Relaxed structures: WMo3S3Te5

Hydrostatic pressure was applied to WMo3S3Te5. The atoms and the lattice relaxed at each pressure.

WMo3S3Te5 (Pm), relaxed in vdW-DF (SIESTA):
{"group": "Pm", "cell": {"a": 6.002, "b": 3.5, "c": 14.744, "beta": 93.58}, "sites": [["Mo", "1a", 0.2254, 0, 0.7568], ["Mo", "1a", 0.7855, 0, 0.247], ["Mo", "1b", 0.2865, 0.5, 0.2475], ["S", "1a", 0.104, 0, 0.1499], ["S", "1b", 0.3958, 0.5, 0.8574], ["S", "1b", 0.6338, 0.5, 0.3451], ["Te", "1a", 0.1399, 0, 0.3801], ["Te", "1a", 0.8615, 0, 0.6322], ["Te", "1a", 0.9051, 0, 0.8875], ["Te", "1b", 0.3603, 0.5, 0.6235], ["Te", "1b", 0.5985, 0.5, 0.1134], ["W", "1b", 0.7036, 0.5, 0.7594]]}

WMo3S3Te5 (Pm), at 1 GPa, relaxed in rev-vdW-DF2 (VASP):
{"group": "Pm", "cell": {"a": 5.807, "b": 3.379, "c": 13.706, "beta": 92.15}, "sites": [["Mo", "1a", 0.2031, 0, 0.756], ["Mo", "1a", 0.8056, 0, 0.2482], ["Mo", "1b", 0.3067, 0.5, 0.2481], ["S", "1a", 0.1296, 0, 0.1427], ["S", "1b", 0.3681, 0.5, 0.8646], ["S", "1b", 0.6482, 0.5, 0.3544], ["Te", "1a", 0.1523, 0, 0.3877], ["Te", "1a", 0.848, 0, 0.6221], ["Te", "1a", 0.8781, 0, 0.8946], ["Te", "1b", 0.3488, 0.5, 0.6155], ["Te", "1b", 0.6263, 0.5, 0.1073], ["W", "1b", 0.6852, 0.5, 0.7588]]}

WMo3S3Te5 (Pm), at 1 GPa, relaxed in vdW-DF (SIESTA):
{"group": "Pm", "cell": {"a": 5.979, "b": 3.485, "c": 14.349, "beta": 92.77}, "sites": [["Mo", "1a", 0.2153, 0, 0.757], ["Mo", "1a", 0.7956, 0, 0.2469], ["Mo", "1b", 0.2964, 0.5, 0.2473], ["S", "1a", 0.1173, 0, 0.1468], ["S", "1b", 0.382, 0.5, 0.8608], ["S", "1b", 0.6404, 0.5, 0.348], ["Te", "1a", 0.1453, 0, 0.3832], ["Te", "1a", 0.8555, 0, 0.6289], ["Te", "1a", 0.891, 0, 0.8911], ["Te", "1b", 0.355, 0.5, 0.6203], ["Te", "1b", 0.6128, 0.5, 0.1101], ["W", "1b", 0.6935, 0.5, 0.7598]]}

WMo3S3Te5 (Pm), at 2 GPa, relaxed in rev-vdW-DF2 (VASP):
{"group": "Pm", "cell": {"a": 5.786, "b": 3.366, "c": 13.531, "beta": 92.11}, "sites": [["Mo", "1a", 0.2017, 0, 0.756], ["Mo", "1a", 0.8067, 0, 0.2483], ["Mo", "1b", 0.3079, 0.5, 0.2481], ["S", "1a", 0.1308, 0, 0.1411], ["S", "1b", 0.3666, 0.5, 0.8662], ["S", "1b", 0.6492, 0.5, 0.3563], ["Te", "1a", 0.1532, 0, 0.3892], ["Te", "1a", 0.8467, 0, 0.62], ["Te", "1a", 0.8773, 0, 0.8964], ["Te", "1b", 0.3483, 0.5, 0.6137], ["Te", "1b", 0.6274, 0.5, 0.1057], ["W", "1b", 0.6843, 0.5, 0.7589]]}

WMo3S3Te5 (Pm), at 2 GPa, relaxed in vdW-DF (SIESTA):
{"group": "Pm", "cell": {"a": 5.953, "b": 3.472, "c": 14.098, "beta": 92.53}, "sites": [["Mo", "1a", 0.2142, 0, 0.7568], ["Mo", "1a", 0.7962, 0, 0.2472], ["Mo", "1b", 0.2972, 0.5, 0.2474], ["S", "1a", 0.119, 0, 0.1449], ["S", "1b", 0.38, 0.5, 0.8626], ["S", "1b", 0.6401, 0.5, 0.3504], ["Te", "1a", 0.1447, 0, 0.3854], ["Te", "1a", 0.8555, 0, 0.6263], ["Te", "1a", 0.8893, 0, 0.8933], ["Te", "1b", 0.3561, 0.5, 0.6178], ["Te", "1b", 0.6147, 0.5, 0.108], ["W", "1b", 0.6931, 0.5, 0.7598]]}

WMo3S3Te5 (Pm), at 3 GPa, relaxed in rev-vdW-DF2 (VASP):
{"group": "Pm", "cell": {"a": 5.765, "b": 3.355, "c": 13.393, "beta": 92.07}, "sites": [["Mo", "1a", 0.2005, 0, 0.7559], ["Mo", "1a", 0.8076, 0, 0.2484], ["Mo", "1b", 0.309, 0.5, 0.2481], ["S", "1a", 0.132, 0, 0.1398], ["S", "1b", 0.3652, 0.5, 0.8676], ["S", "1b", 0.6501, 0.5, 0.3579], ["Te", "1a", 0.154, 0, 0.3904], ["Te", "1a", 0.8455, 0, 0.6183], ["Te", "1a", 0.8765, 0, 0.8978], ["Te", "1b", 0.3477, 0.5, 0.6123], ["Te", "1b", 0.6284, 0.5, 0.1044], ["W", "1b", 0.6836, 0.5, 0.759]]}

WMo3S3Te5 (Pm), at 3 GPa, relaxed in vdW-DF (SIESTA):
{"group": "Pm", "cell": {"a": 5.929, "b": 3.459, "c": 13.893, "beta": 92.49}, "sites": [["Mo", "1a", 0.2104, 0, 0.7566], ["Mo", "1a", 0.7997, 0, 0.2475], ["Mo", "1b", 0.3008, 0.5, 0.2476], ["S", "1a", 0.1226, 0, 0.1433], ["S", "1b", 0.376, 0.5, 0.8642], ["S", "1b", 0.6436, 0.5, 0.3527], ["Te", "1a", 0.1482, 0, 0.3873], ["Te", "1a", 0.8516, 0, 0.6239], ["Te", "1a", 0.8859, 0, 0.895], ["Te", "1b", 0.353, 0.5, 0.6158], ["Te", "1b", 0.6182, 0.5, 0.1065], ["W", "1b", 0.6898, 0.5, 0.7597]]}

WMo3S3Te5 (Pm), at 4 GPa, relaxed in rev-vdW-DF2 (VASP):
{"group": "Pm", "cell": {"a": 5.745, "b": 3.343, "c": 13.28, "beta": 92.03}, "sites": [["Mo", "1a", 0.1995, 0, 0.7559], ["Mo", "1a", 0.8083, 0, 0.2485], ["Mo", "1b", 0.3097, 0.5, 0.2481], ["S", "1a", 0.1329, 0, 0.1386], ["S", "1b", 0.3642, 0.5, 0.8687], ["S", "1b", 0.6507, 0.5, 0.3593], ["Te", "1a", 0.1547, 0, 0.3914], ["Te", "1a", 0.8446, 0, 0.6169], ["Te", "1a", 0.8759, 0, 0.8991], ["Te", "1b", 0.3473, 0.5, 0.6111], ["Te", "1b", 0.6291, 0.5, 0.1033], ["W", "1b", 0.683, 0.5, 0.7591]]}

WMo3S3Te5 (Pm), at 4 GPa, relaxed in vdW-DF (SIESTA):
{"group": "Pm", "cell": {"a": 5.908, "b": 3.445, "c": 13.736, "beta": 92.43}, "sites": [["Mo", "1a", 0.2091, 0, 0.7565], ["Mo", "1a", 0.8006, 0, 0.2478], ["Mo", "1b", 0.302, 0.5, 0.2477], ["S", "1a", 0.1238, 0, 0.1421], ["S", "1b", 0.3746, 0.5, 0.8655], ["S", "1b", 0.6443, 0.5, 0.3545], ["Te", "1a", 0.149, 0, 0.3886], ["Te", "1a", 0.8508, 0, 0.622], ["Te", "1a", 0.8849, 0, 0.8964], ["Te", "1b", 0.3525, 0.5, 0.6141], ["Te", "1b", 0.6194, 0.5, 0.1052], ["W", "1b", 0.689, 0.5, 0.7596]]}
